Crystal record: NaLiCrF5 (P-1)

The starting structure is that of Li2CuF5 (P-1), with Cu replaced by Cr, and the Li on one of its sites replaced by Na.

Method
VASP relaxed the atoms and the lattice in PBE+U, with PBE PAW potentials (Li_sv, F, Na_pv, Cr_pv), a 520 eV cutoff, Gaussian smearing of 0.05 eV, U = 3.7 eV on Cr d and 5×5×4 k-points along the computed cell's own vectors. r2SCAN was run once at that geometry, with no U, from the same starting spins. Its potential for Cr has the 3p shell in the core. The spins are collinear and spin–orbit coupling is left out, so no moment has an orbital part. An atom's moment is the part within a sphere round it, so the atoms' moments needn't add up to the cell's. In a test, such moments on V to Ni lay typically 0.2 to 0.4 μB from measured ordered moments. In a test, a search of spin orders like the one below ended with antiparallel spins for three in four known antiferromagnets, and with parallel ones for seven in eight ferromagnets.

Computing times, on virtual CPUs of a shared Intel Xeon server
Method | k-points | Work | Runs | Total CPU time
PBE+U (VASP) | 5×5×4 | 1 cell of 16 atoms, relaxed | 3 | 86 min
r2SCAN (VASP) | 5×5×4 | 1 cell of 16 atoms, fixed geometry | 1 | 73 min
A total includes any relaxation, mostly from another method's geometry, and further runs for band edges, spin states, other properties or references, whose cells and meshes can differ.

The atoms moved far, or the cell changed much in shape, as it relaxed. So its bonds may not be those of the starting structure. The PBE+U formation energy is against the pure elements, each relaxed by the same method but with no U on Cr. It includes the fitted corrections of Wang et al. (2021) that the Materials Project uses: −0.462 eV for each F and −1.999 eV for each Cr. In a test on known compounds, such values lay typically 0.05 eV per atom from measured enthalpies, and over 0.18 in one case of ten. It doesn't show whether the crystal is stable against other compounds.

Structure
The crystal is triclinic (P-1). Its 16-atom cell in POSCAR format:
NaLiCrF5
1.0
5.4138 -0.4175 0.4842
-3.011 5.7393 -0.0787
0.4731 -2.8619 6.7714
Li F Na Cr
2 10 2 2
Direct
0.6259 0.3176 0.7553
0.3741 0.6824 0.2447
0.8398 0.2182 0.5365
0.9208 0.6476 0.8835
0.6356 0.6853 0.3857
0.8473 0.9625 0.756
0.3858 0.1087 0.9002
0.6142 0.8913 0.0998
0.1527 0.0375 0.244
0.3644 0.3147 0.6143
0.0792 0.3524 0.1165
0.1602 0.7818 0.4635
0.6766 0.3156 0.3024
0.3234 0.6844 0.6976
0 0 0
0 0 0.5

Spin moments in μB, in the same order of atoms:
PBE+U: 0.00 0.00 0.00 0.00 0.00 −0.01 0.00 0.00 −0.01 0.00 0.00 0.00 0.00 0.00 2.91 2.92
r2SCAN: 0.00 0.00 0.01 0.02 0.01 0.00 0.01 0.01 0.00 0.01 0.02 0.01 0.00 0.00 2.86 2.87

Results
Property | Method and value
Net spin moment of the 16-atom cell | PBE+U gives 6.00 μB, r2SCAN gives 6.00 μB
Formation energy | PBE+U gives −3.127 eV/atom
Volume | PBE+U gives 12.72 Å³ per atom

In PBE+U the state given has parallel spins, and a gap at the computed k-points. Its spins started with sizes of 4 μB on Cr. The crystal was first relaxed from a start with parallel spins, and one other pattern of signs was then tried at that geometry. The first state is the one given. The other had antiparallel spins that cancel, and lay within 1 meV per atom of Cr of it, above or below. So small a difference leaves the true order open. The relaxation kept the symmetry of the atoms and their starting spins. Any distortions of under 0.02 Å were then averaged out.